Relaxed structures: NiAl

In NiAl, one Al atom in 27 (next to 9 Al and 3 Ni) was replaced by Ga or In. All runs used one cell of 54 atoms, in which the atoms and the lattice relaxed.

NiAl (P-3m1), relaxed in PBEsol:
{"group": "P-3m1", "cell": {"a": 2.672, "c": 12.371}, "sites": [["Al", "1b", 0, 0, 0.5], ["Al", "2d", "1/3", "2/3", 0.3064], ["Ni", "1a", 0, 0, 0], ["Ni", "2d", "1/3", "2/3", 0.8444]]}

Ga substituting for Al (next to 9 Al and 3 Ni) in NiAl (P-3m1), 1 in 27, spin-polarized, relaxed in PBEsol:
{"group": "R3m", "cell": {"a": 8.028, "c": 37.056}, "sites": [["Al", "3a", 0, 0, 0.6577], ["Al", "3a", 0, 0, 0.991], ["Al", "9b", 0.1109, 0.5555, 0.7221], ["Al", "9b", 0.111, 0.5555, 0.056], ["Al", "9b", 0.111, 0.2221, 0.7221], ["Al", "9b", 0.2221, 0.4443, 0.1203], ["Al", "9b", 0.2222, 0.4443, 0.4534], ["Al", "9b", 0.2222, 0.4444, 0.7866], ["Al", "18c", 0.0001, 0.3332, 0.3244], ["Ga", "3a", 0, 0, 0.3246], ["Ni", "3a", 0, 0, 0.1703], ["Ni", "3a", 0, 0, 0.5038], ["Ni", "3a", 0, 0, 0.837], ["Ni", "9b", 0.111, 0.222, 0.8889], ["Ni", "9b", 0.1111, 0.2221, 0.2222], ["Ni", "9b", 0.1111, 0.5555, 0.2222], ["Ni", "9b", 0.2211, 0.4422, 0.9404], ["Ni", "9b", 0.2221, 0.4443, 0.274], ["Ni", "9b", 0.2222, 0.4444, 0.6074], ["Ni", "18c", 0, 0.3338, 0.5038]]}

Ga substituting for Al (next to 9 Al and 3 Ni) in NiAl (P-3m1), 1 in 27, spin-polarized, relaxed in r2SCAN (doubtful):
{"group": "R3m", "cell": {"a": 8.092, "c": 36.676}, "sites": [["Al", "3a", 0, 0, 0.6586], ["Al", "3a", 0, 0, 0.9919], ["Al", "9b", 0.1106, 0.5553, 0.0559], ["Al", "9b", 0.1109, 0.5555, 0.7221], ["Al", "9b", 0.1111, 0.2222, 0.7221], ["Al", "9b", 0.2221, 0.4443, 0.1192], ["Al", "9b", 0.2222, 0.4444, 0.7856], ["Al", "9b", 0.2222, 0.4444, 0.4525], ["Al", "18c", 0, 0.3332, 0.6587], ["Ga", "3a", 0, 0, 0.3258], ["Ni", "3a", 0, 0, 0.1697], ["Ni", "3a", 0, 0, 0.5032], ["Ni", "3a", 0, 0, 0.8366], ["Ni", "9b", 0.111, 0.2221, 0.8889], ["Ni", "9b", 0.111, 0.2221, 0.5555], ["Ni", "9b", 0.1111, 0.2221, 0.2222], ["Ni", "9b", 0.2213, 0.4427, 0.941], ["Ni", "9b", 0.2221, 0.4443, 0.6079], ["Ni", "9b", 0.2222, 0.4444, 0.2745], ["Ni", "18c", 0.0003, 0.3334, 0.8366]]}

In substituting for Al (next to 9 Al and 3 Ni) in NiAl (P-3m1), 1 in 27, spin-polarized, relaxed in PBEsol:
{"group": "R3m", "cell": {"a": 8.061, "c": 37.213}, "sites": [["Al", "3a", 0, 0, 0.6575], ["Al", "3a", 0, 0, 0.9906], ["Al", "9b", 0.1086, 0.5543, 0.058], ["Al", "9b", 0.1109, 0.5554, 0.722], ["Al", "9b", 0.1111, 0.2222, 0.722], ["Al", "9b", 0.222, 0.444, 0.121], ["Al", "9b", 0.2221, 0.4443, 0.4538], ["Al", "9b", 0.2222, 0.1111, 0.1202], ["Al", "18c", 0.0046, 0.3334, 0.6572], ["In", "3a", 0, 0, 0.3255], ["Ni", "3a", 0, 0, 0.1704], ["Ni", "3a", 0, 0, 0.5041], ["Ni", "3a", 0, 0, 0.8366], ["Ni", "9b", 0.1091, 0.2182, 0.8882], ["Ni", "9b", 0.1105, 0.221, 0.2223], ["Ni", "9b", 0.1109, 0.2218, 0.5555], ["Ni", "9b", 0.2143, 0.4287, 0.9392], ["Ni", "9b", 0.2204, 0.1102, 0.94], ["Ni", "9b", 0.2222, 0.4444, 0.2739], ["Ni", "18c", 0.001, 0.334, 0.8373]]}

In substituting for Al (next to 9 Al and 3 Ni) in NiAl (P-3m1), 1 in 27, spin-polarized, relaxed in r2SCAN (doubtful):
{"group": "R3m", "cell": {"a": 8.132, "c": 36.769}, "sites": [["Al", "3a", 0, 0, 0.6586], ["Al", "3a", 0, 0, 0.9917], ["Al", "9b", 0.1081, 0.5541, 0.0575], ["Al", "9b", 0.1109, 0.5554, 0.7221], ["Al", "9b", 0.111, 0.222, 0.7222], ["Al", "9b", 0.2221, 0.4441, 0.1199], ["Al", "9b", 0.2221, 0.1111, 0.1192], ["Al", "9b", 0.2222, 0.4444, 0.4528], ["Al", "18c", 0, 0.3382, 0.3251], ["In", "3a", 0, 0, 0.3256], ["Ni", "3a", 0, 0, 0.1698], ["Ni", "3a", 0, 0, 0.5035], ["Ni", "3a", 0, 0, 0.8359], ["Ni", "9b", 0.1085, 0.2171, 0.8881], ["Ni", "9b", 0.1109, 0.2219, 0.5555], ["Ni", "9b", 0.1111, 0.2222, 0.2224], ["Ni", "9b", 0.2134, 0.4269, 0.9395], ["Ni", "9b", 0.2205, 0.1103, 0.9408], ["Ni", "9b", 0.2221, 0.4442, 0.2746], ["Ni", "18c", 0.0007, 0.3336, 0.8367]]}
